Relaxed structures: Pt2CuZn

In Pt2CuZn, every Zn atom was replaced by Li, Ga or In. Each began in the structure of Pt2CuZn, and the atoms and the lattice relaxed within its symmetry.

Pt2CuZn (Fm-3m), relaxed in r2SCAN (our DFT code):
{"group": "Fm-3m", "cell": {"a": 6.028}, "sites": [["Cu", "4a", 0, 0, 0], ["Pt", "8c", 0.25, 0.25, 0.25], ["Zn", "4b", 0, 0, 0.5]]}

Pt2CuZn (Fm-3m), relaxed in LDA (VASP):
{"group": "Fm-3m", "cell": {"a": 5.962}, "sites": [["Cu", "4a", 0, 0, 0], ["Pt", "8c", 0.25, 0.25, 0.25], ["Zn", "4b", 0, 0, 0.5]]}

Pt2CuZn (Fm-3m), relaxed in BEEF-vdW (VASP):
{"group": "Fm-3m", "cell": {"a": 6.136}, "sites": [["Cu", "4a", 0, 0, 0], ["Pt", "8c", 0.25, 0.25, 0.25], ["Zn", "4b", 0, 0, 0.5]]}

Pt2CuZn (Fm-3m), relaxed in r2SCAN+D3(BJ)-ATM (our DFT code):
{"group": "Fm-3m", "cell": {"a": 6.015}, "sites": [["Cu", "4a", 0, 0, 0], ["Pt", "8c", 0.25, 0.25, 0.25], ["Zn", "4b", 0, 0, 0.5]]}

Pt2CuZn (Fm-3m), relaxed in HSE06 (our DFT code):
{"group": "Fm-3m", "cell": {"a": 6.044}, "sites": [["Cu", "4a", 0, 0, 0], ["Pt", "8c", 0.25, 0.25, 0.25], ["Zn", "4b", 0, 0, 0.5]]}

Pt2CuZn (Fm-3m), relaxed in HSEsol (our DFT code):
{"group": "Fm-3m", "cell": {"a": 5.984}, "sites": [["Cu", "4a", 0, 0, 0], ["Pt", "8c", 0.25, 0.25, 0.25], ["Zn", "4b", 0, 0, 0.5]]}

Pt2CuLi (Fm-3m), relaxed in PBEsol (our DFT code):
{"group": "Fm-3m", "cell": {"a": 5.901}, "sites": [["Cu", "4a", 0, 0, 0], ["Li", "4b", 0, 0, 0.5], ["Pt", "8c", 0.25, 0.25, 0.25]]}

Pt2CuLi (Fm-3m), relaxed in LDA (VASP):
{"group": "Fm-3m", "cell": {"a": 5.859}, "sites": [["Cu", "4a", 0, 0, 0], ["Li", "4b", 0, 0, 0.5], ["Pt", "8c", 0.25, 0.25, 0.25]]}

Pt2CuLi (Fm-3m), relaxed in BEEF-vdW (VASP):
{"group": "Fm-3m", "cell": {"a": 6.038}, "sites": [["Cu", "4a", 0, 0, 0], ["Li", "4b", 0, 0, 0.5], ["Pt", "8c", 0.25, 0.25, 0.25]]}

Pt2CuLi (Fm-3m), relaxed in r2SCAN+D3(BJ)-ATM (our DFT code):
{"group": "Fm-3m", "cell": {"a": 5.915}, "sites": [["Cu", "4a", 0, 0, 0], ["Li", "4b", 0, 0, 0.5], ["Pt", "8c", 0.25, 0.25, 0.25]]}

Pt2CuLi (Fm-3m), relaxed in HSE06 (our DFT code):
{"group": "Fm-3m", "cell": {"a": 5.946}, "sites": [["Cu", "4a", 0, 0, 0], ["Li", "4b", 0, 0, 0.5], ["Pt", "8c", 0.25, 0.25, 0.25]]}

Pt2CuLi (Fm-3m), relaxed in HSEsol (our DFT code):
{"group": "Fm-3m", "cell": {"a": 5.886}, "sites": [["Cu", "4a", 0, 0, 0], ["Li", "4b", 0, 0, 0.5], ["Pt", "8c", 0.25, 0.25, 0.25]]}

Pt2CuGa (Fm-3m), unstable to distortion according to a learned potential, relaxed in r2SCAN (our DFT code):
{"group": "Fm-3m", "cell": {"a": 6.064}, "sites": [["Cu", "4a", 0, 0, 0], ["Ga", "4b", 0, 0, 0.5], ["Pt", "8c", 0.25, 0.25, 0.25]]}

Pt2CuGa (Fm-3m), unstable to distortion according to a learned potential, relaxed in PBEsol (our DFT code):
{"group": "Fm-3m", "cell": {"a": 6.039}, "sites": [["Cu", "4a", 0, 0, 0], ["Ga", "4b", 0, 0, 0.5], ["Pt", "8c", 0.25, 0.25, 0.25]]}

Pt2CuGa (Fm-3m), unstable to distortion according to a learned potential, relaxed in LDA (VASP):
{"group": "Fm-3m", "cell": {"a": 6.0}, "sites": [["Cu", "4a", 0, 0, 0], ["Ga", "4b", 0, 0, 0.5], ["Pt", "8c", 0.25, 0.25, 0.25]]}

Pt2CuGa (Fm-3m), unstable to distortion according to a learned potential, relaxed in BEEF-vdW (VASP):
{"group": "Fm-3m", "cell": {"a": 6.16}, "sites": [["Cu", "4a", 0, 0, 0], ["Ga", "4b", 0, 0, 0.5], ["Pt", "8c", 0.25, 0.25, 0.25]]}

Pt2CuGa (Fm-3m), unstable to distortion according to a learned potential, relaxed in r2SCAN+D3(BJ)-ATM (our DFT code):
{"group": "Fm-3m", "cell": {"a": 6.049}, "sites": [["Cu", "4a", 0, 0, 0], ["Ga", "4b", 0, 0, 0.5], ["Pt", "8c", 0.25, 0.25, 0.25]]}

Pt2CuGa (Fm-3m), unstable to distortion according to a learned potential, relaxed in HSE06 (our DFT code):
{"group": "Fm-3m", "cell": {"a": 6.07}, "sites": [["Cu", "4a", 0, 0, 0], ["Ga", "4b", 0, 0, 0.5], ["Pt", "8c", 0.25, 0.25, 0.25]]}

Pt2CuGa (Fm-3m), unstable to distortion according to a learned potential, relaxed in HSEsol (our DFT code):
{"group": "Fm-3m", "cell": {"a": 6.015}, "sites": [["Cu", "4a", 0, 0, 0], ["Ga", "4b", 0, 0, 0.5], ["Pt", "8c", 0.25, 0.25, 0.25]]}

Pt2CuIn (Fm-3m), unstable to distortion according to a learned potential, relaxed in LDA (VASP):
{"group": "Fm-3m", "cell": {"a": 6.211}, "sites": [["Cu", "4a", 0, 0, 0], ["In", "4b", 0, 0, 0.5], ["Pt", "8c", 0.25, 0.25, 0.25]]}

Pt2CuIn (Fm-3m), unstable to distortion according to a learned potential, relaxed in BEEF-vdW (VASP):
{"group": "Fm-3m", "cell": {"a": 6.391}, "sites": [["Cu", "4a", 0, 0, 0], ["In", "4b", 0, 0, 0.5], ["Pt", "8c", 0.25, 0.25, 0.25]]}

Pt2CuIn (Fm-3m), unstable to distortion according to a learned potential, relaxed in r2SCAN+D3(BJ)-ATM (our DFT code):
{"group": "Fm-3m", "cell": {"a": 6.268}, "sites": [["Cu", "4a", 0, 0, 0], ["In", "4b", 0, 0, 0.5], ["Pt", "8c", 0.25, 0.25, 0.25]]}

Pt2CuIn (Fm-3m), unstable to distortion according to a learned potential, relaxed in HSE06 (our DFT code):
{"group": "Fm-3m", "cell": {"a": 6.292}, "sites": [["Cu", "4a", 0, 0, 0], ["In", "4b", 0, 0, 0.5], ["Pt", "8c", 0.25, 0.25, 0.25]]}

Pt2CuIn (Fm-3m), unstable to distortion according to a learned potential, relaxed in HSEsol (our DFT code):
{"group": "Fm-3m", "cell": {"a": 6.23}, "sites": [["Cu", "4a", 0, 0, 0], ["In", "4b", 0, 0, 0.5], ["Pt", "8c", 0.25, 0.25, 0.25]]}

Pt2CuLi (Fm-3m), held on the lattice of Pt2CuZn, relaxed in r2SCAN (our DFT code):
{"group": "Fm-3m", "cell": {"a": 6.028}, "sites": [["Cu", "4a", 0, 0, 0], ["Li", "4b", 0, 0, 0.5], ["Pt", "8c", 0.25, 0.25, 0.25]]}

Pt2CuLi (Fm-3m), held on the lattice of Pt2CuZn, relaxed in PBEsol (our DFT code):
{"group": "Fm-3m", "cell": {"a": 6.001}, "sites": [["Cu", "4a", 0, 0, 0], ["Li", "4b", 0, 0, 0.5], ["Pt", "8c", 0.25, 0.25, 0.25]]}

Pt2CuLi (Fm-3m), held on the lattice of Pt2CuZn, relaxed in LDA (VASP):
{"group": "Fm-3m", "cell": {"a": 5.962}, "sites": [["Cu", "4a", 0, 0, 0], ["Li", "4b", 0, 0, 0.5], ["Pt", "8c", 0.25, 0.25, 0.25]]}

Pt2CuLi (Fm-3m), held on the lattice of Pt2CuZn, relaxed in BEEF-vdW (VASP):
{"group": "Fm-3m", "cell": {"a": 6.136}, "sites": [["Cu", "4a", 0, 0, 0], ["Li", "4b", 0, 0, 0.5], ["Pt", "8c", 0.25, 0.25, 0.25]]}

Pt2CuLi (Fm-3m), held on the lattice of Pt2CuZn, relaxed in r2SCAN+D3(BJ)-ATM (our DFT code):
{"group": "Fm-3m", "cell": {"a": 6.015}, "sites": [["Cu", "4a", 0, 0, 0], ["Li", "4b", 0, 0, 0.5], ["Pt", "8c", 0.25, 0.25, 0.25]]}

Pt2CuLi (Fm-3m), held on the lattice of Pt2CuZn, relaxed in HSE06 (our DFT code):
{"group": "Fm-3m", "cell": {"a": 6.044}, "sites": [["Cu", "4a", 0, 0, 0], ["Li", "4b", 0, 0, 0.5], ["Pt", "8c", 0.25, 0.25, 0.25]]}

Pt2CuLi (Fm-3m), held on the lattice of Pt2CuZn, relaxed in HSEsol (our DFT code):
{"group": "Fm-3m", "cell": {"a": 5.984}, "sites": [["Cu", "4a", 0, 0, 0], ["Li", "4b", 0, 0, 0.5], ["Pt", "8c", 0.25, 0.25, 0.25]]}
